Relaxed structures: MgCdPd3Si

A uniaxial stress strained MgCdPd3Si along [1-100]. Positive strain is tensile. The atoms and the rest of the lattice relaxed, so that the only stress is the imposed one.

MgCdPd3Si (R3m), relaxed in vdW-DF3-opt2 (Quantum ESPRESSO):
{"group": "R3m", "cell": {"a": 5.48, "c": 11.248}, "sites": [["Cd", "3a", 0, 0, 0.6218], ["Mg", "3a", 0, 0, 0.3728], ["Pd", "9b", 0.1667, 0.3335, 0.8347], ["Si", "3a", 0, 0, 0.0012]]}

MgCdPd3Si (R3m), -1.6% uniaxial strain along [1-100], relaxed in r2SCAN (our DFT code):
{"group": "Cm", "cell": {"a": 8.124, "b": 5.502, "c": 4.889, "beta": 118.09}, "sites": [["Cd", "2a", 0.3777, 0, 0.6227], ["Mg", "2a", 0.1266, 0.5, 0.3713], ["Pd", "2a", 0.4982, 0.5, 0.5018], ["Pd", "4b", 0.2491, 0.2501, 0.001], ["Si", "2a", 0.4994, 0.5, 0.0024]]}

MgCdPd3Si (R3m), -1.6% uniaxial strain along [1-100], relaxed in PBEsol (our DFT code):
{"group": "Cm", "cell": {"a": 8.096, "b": 5.46, "c": 4.865, "beta": 118.3}, "sites": [["Cd", "2a", 0.3777, 0, 0.6225], ["Mg", "2a", 0.1256, 0.5, 0.3724], ["Pd", "2a", 0.4984, 0.5, 0.5015], ["Pd", "4b", 0.2492, 0.2501, 0.0008], ["Si", "2a", 0.4998, 0.5, 0.0021]]}

MgCdPd3Si (R3m), -1.6% uniaxial strain along [1-100], relaxed in vdW-DF3-opt2 (Quantum ESPRESSO):
{"group": "Cm", "cell": {"a": 8.128, "b": 5.516, "c": 4.896, "beta": 117.98}, "sites": [["Cd", "2a", 0.3783, 0, 0.6219], ["Mg", "2a", 0.126, 0.5, 0.3713], ["Pd", "2a", 0.4978, 0.5, 0.502], ["Pd", "4b", 0.2491, 0.2502, 0.0009], ["Si", "2a", 0.4997, 0.5, 0.003]]}

MgCdPd3Si (R3m), -1.6% uniaxial strain along [1-100], relaxed in HSE06 (our DFT code):
{"group": "Cm", "cell": {"a": 8.092, "b": 5.522, "c": 4.882, "beta": 117.67}, "sites": [["Cd", "2a", 0.377, 0, 0.6228], ["Mg", "2a", 0.1272, 0.5, 0.3704], ["Pd", "2a", 0.4979, 0.5, 0.5019], ["Pd", "4b", 0.2491, 0.2503, 0.0012], ["Si", "2a", 0.4998, 0.5, 0.0024]]}

MgCdPd3Si (R3m), -0.8% uniaxial strain along [1-100], relaxed in r2SCAN (our DFT code):
{"group": "Cm", "cell": {"a": 8.129, "b": 5.483, "c": 4.894, "beta": 117.58}, "sites": [["Cd", "2a", 0.3776, 0, 0.6226], ["Mg", "2a", 0.127, 0.5, 0.3718], ["Pd", "2a", 0.4985, 0.5, 0.5015], ["Pd", "4b", 0.2489, 0.2501, 0.0011], ["Si", "2a", 0.4991, 0.5, 0.0018]]}

MgCdPd3Si (R3m), -0.8% uniaxial strain along [1-100], relaxed in PBEsol (our DFT code):
{"group": "Cm", "cell": {"a": 8.1, "b": 5.443, "c": 4.871, "beta": 117.79}, "sites": [["Cd", "2a", 0.3777, 0, 0.6224], ["Mg", "2a", 0.126, 0.5, 0.3729], ["Pd", "2a", 0.4986, 0.5, 0.5013], ["Pd", "4b", 0.2491, 0.2501, 0.0009], ["Si", "2a", 0.4995, 0.5, 0.0016]]}

MgCdPd3Si (R3m), -0.8% uniaxial strain along [1-100], relaxed in vdW-DF3-opt2 (Quantum ESPRESSO):
{"group": "Cm", "cell": {"a": 8.133, "b": 5.497, "c": 4.901, "beta": 117.47}, "sites": [["Cd", "2a", 0.3783, 0, 0.6218], ["Mg", "2a", 0.1265, 0.5, 0.372], ["Pd", "2a", 0.4982, 0.5, 0.5016], ["Pd", "4b", 0.2489, 0.2501, 0.0012], ["Si", "2a", 0.4993, 0.5, 0.0022]]}

MgCdPd3Si (R3m), -0.8% uniaxial strain along [1-100], relaxed in HSE06 (our DFT code):
{"group": "Cm", "cell": {"a": 8.098, "b": 5.504, "c": 4.888, "beta": 117.17}, "sites": [["Cd", "2a", 0.377, 0, 0.6229], ["Mg", "2a", 0.1277, 0.5, 0.371], ["Pd", "2a", 0.4981, 0.5, 0.5016], ["Pd", "4b", 0.2489, 0.2503, 0.0014], ["Si", "2a", 0.4994, 0.5, 0.0018]]}

MgCdPd3Si (R3m), +0.8% uniaxial strain along [1-100], relaxed in r2SCAN (our DFT code):
{"group": "Cm", "cell": {"a": 8.139, "b": 5.451, "c": 4.905, "beta": 116.56}, "sites": [["Cd", "2a", 0.3774, 0, 0.6224], ["Mg", "2a", 0.1282, 0.5, 0.3733], ["Pd", "2a", 0.499, 0.5, 0.5008], ["Pd", "4b", 0.2486, 0.25, 0.0015], ["Si", "2a", 0.4983, 0.5, 0.0005]]}

MgCdPd3Si (R3m), +0.8% uniaxial strain along [1-100], relaxed in PBEsol (our DFT code):
{"group": "Cm", "cell": {"a": 8.108, "b": 5.411, "c": 4.882, "beta": 116.77}, "sites": [["Cd", "2a", 0.3776, 0, 0.6223], ["Mg", "2a", 0.1271, 0.5, 0.3742], ["Pd", "2a", 0.4992, 0.5, 0.5006], ["Pd", "4b", 0.2488, 0.25, 0.0014], ["Si", "2a", 0.4986, 0.5, 0]]}

MgCdPd3Si (R3m), +0.8% uniaxial strain along [1-100], relaxed in vdW-DF3-opt2 (Quantum ESPRESSO):
{"group": "Cm", "cell": {"a": 8.145, "b": 5.464, "c": 4.911, "beta": 116.44}, "sites": [["Cd", "2a", 0.3782, 0, 0.6217], ["Mg", "2a", 0.1279, 0.5, 0.3739], ["Pd", "2a", 0.499, 0.5, 0.5007], ["Pd", "4b", 0.2484, 0.2501, 0.0018], ["Si", "2a", 0.4981, 0.5, 0.0001]]}

MgCdPd3Si (R3m), +0.8% uniaxial strain along [1-100], relaxed in HSE06 (our DFT code):
{"group": "Cm", "cell": {"a": 8.111, "b": 5.47, "c": 4.899, "beta": 116.15}, "sites": [["Cd", "2a", 0.3771, 0, 0.6232], ["Mg", "2a", 0.129, 0.5, 0.3727], ["Pd", "2a", 0.4988, 0.5, 0.5006], ["Pd", "4b", 0.2484, 0.2502, 0.0018], ["Si", "2a", 0.4984, 0.5, 0.9999]]}

MgCdPd3Si (R3m), +1.6% uniaxial strain along [1-100], relaxed in r2SCAN (our DFT code):
{"group": "Cm", "cell": {"a": 8.144, "b": 5.436, "c": 4.91, "beta": 116.05}, "sites": [["Cd", "2a", 0.3773, 0, 0.6223], ["Mg", "2a", 0.1289, 0.5, 0.3743], ["Pd", "2a", 0.4993, 0.5, 0.5004], ["Pd", "4b", 0.2483, 0.25, 0.0017], ["Si", "2a", 0.4979, 0.5, 0.9996]]}

MgCdPd3Si (R3m), +1.6% uniaxial strain along [1-100], relaxed in PBEsol (our DFT code):
{"group": "Cm", "cell": {"a": 8.112, "b": 5.397, "c": 4.887, "beta": 116.25}, "sites": [["Cd", "2a", 0.3775, 0, 0.6223], ["Mg", "2a", 0.1278, 0.5, 0.3752], ["Pd", "2a", 0.4996, 0.5, 0.5002], ["Pd", "4b", 0.2485, 0.25, 0.0016], ["Si", "2a", 0.498, 0.5, 0.999]]}

MgCdPd3Si (R3m), +1.6% uniaxial strain along [1-100], relaxed in vdW-DF3-opt2 (Quantum ESPRESSO):
{"group": "Cm", "cell": {"a": 8.151, "b": 5.45, "c": 4.915, "beta": 115.92}, "sites": [["Cd", "2a", 0.3781, 0, 0.6217], ["Mg", "2a", 0.1288, 0.5, 0.3753], ["Pd", "2a", 0.4995, 0.5, 0.5001], ["Pd", "4b", 0.2481, 0.25, 0.0021], ["Si", "2a", 0.4974, 0.5, 0.9987]]}

MgCdPd3Si (R3m), +1.6% uniaxial strain along [1-100], relaxed in HSE06 (our DFT code):
{"group": "Cm", "cell": {"a": 8.118, "b": 5.456, "c": 4.904, "beta": 115.63}, "sites": [["Cd", "2a", 0.3772, 0, 0.6235], ["Mg", "2a", 0.1299, 0.5, 0.374], ["Pd", "2a", 0.4993, 0.5, 0.4998], ["Pd", "4b", 0.248, 0.2501, 0.0022], ["Si", "2a", 0.4976, 0.5, 0.9983]]}

MgCdPd3Si (R3m), +1.6% uniaxial strain along [1-100], other dimensions held, relaxed in r2SCAN (our DFT code):
{"group": "Cm", "cell": {"a": 8.154, "b": 5.466, "c": 4.933, "beta": 116.3}, "sites": [["Cd", "2a", 0.3773, 0, 0.6228], ["Mg", "2a", 0.1281, 0.5, 0.3724], ["Pd", "2a", 0.4989, 0.5, 0.5009], ["Pd", "4b", 0.2486, 0.25, 0.0015], ["Si", "2a", 0.4984, 0.5, 0.0008]]}

MgCdPd3Si (R3m), +1.6% uniaxial strain along [1-100], other dimensions held, relaxed in PBEsol (our DFT code):
{"group": "Cm", "cell": {"a": 8.123, "b": 5.426, "c": 4.909, "beta": 116.5}, "sites": [["Cd", "2a", 0.3775, 0, 0.6228], ["Mg", "2a", 0.1272, 0.5, 0.3736], ["Pd", "2a", 0.4992, 0.5, 0.5007], ["Pd", "4b", 0.2488, 0.25, 0.0014], ["Si", "2a", 0.4986, 0.5, 0.0001]]}

MgCdPd3Si (R3m), +1.6% uniaxial strain along [1-100], other dimensions held, relaxed in vdW-DF3-opt2 (Quantum ESPRESSO):
{"group": "Cm", "cell": {"a": 8.159, "b": 5.481, "c": 4.939, "beta": 116.18}, "sites": [["Cd", "2a", 0.3781, 0, 0.6221], ["Mg", "2a", 0.1278, 0.5, 0.373], ["Pd", "2a", 0.4989, 0.5, 0.5009], ["Pd", "4b", 0.2485, 0.25, 0.0018], ["Si", "2a", 0.4983, 0.5, 0.0004]]}

MgCdPd3Si (R3m), +1.6% uniaxial strain along [1-100], other dimensions held, relaxed in HSE06 (our DFT code):
{"group": "Cm", "cell": {"a": 8.123, "b": 5.486, "c": 4.926, "beta": 115.87}, "sites": [["Cd", "2a", 0.377, 0, 0.6237], ["Mg", "2a", 0.1289, 0.5, 0.3715], ["Pd", "2a", 0.4987, 0.5, 0.5007], ["Pd", "4b", 0.2484, 0.2501, 0.002], ["Si", "2a", 0.4985, 0.5, 0.0001]]}
